Relaxed structures: Ge

Biaxial strain was applied to pure Ge in the (10-10) plane. Positive strain is tensile. The atoms and the rest of the lattice relaxed, so that the only stress is the imposed one.

Ge (P63/mmc), +0.75% biaxial strain in the (10-10) plane, relaxed in PBEsol (GPAW):
{"group": "Cmcm", "cell": {"a": 4.047, "b": 6.931, "c": 13.26}, "sites": [["Ge", "8f", 0, 0, 0.0931], ["Ge", "8f", 0, 0.3345, 0.656]]}

Ge (P63/mmc), +2.25% biaxial strain in the (10-10) plane, relaxed in PBEsol (GPAW):
{"group": "Cmcm", "cell": {"a": 4.108, "b": 6.879, "c": 13.458}, "sites": [["Ge", "8f", 0, 0.0002, 0.0928], ["Ge", "8f", 0, 0.3367, 0.6563]]}

Ge (P63/mmc), +2.25% biaxial strain in the (10-10) plane, other dimensions held, relaxed in PBEsol (GPAW):
{"group": "Cmcm", "cell": {"a": 4.108, "b": 6.958, "c": 13.458}, "sites": [["Ge", "8f", 0, 0, 0.5929], ["Ge", "8f", 0, 0.3355, 0.6561]]}
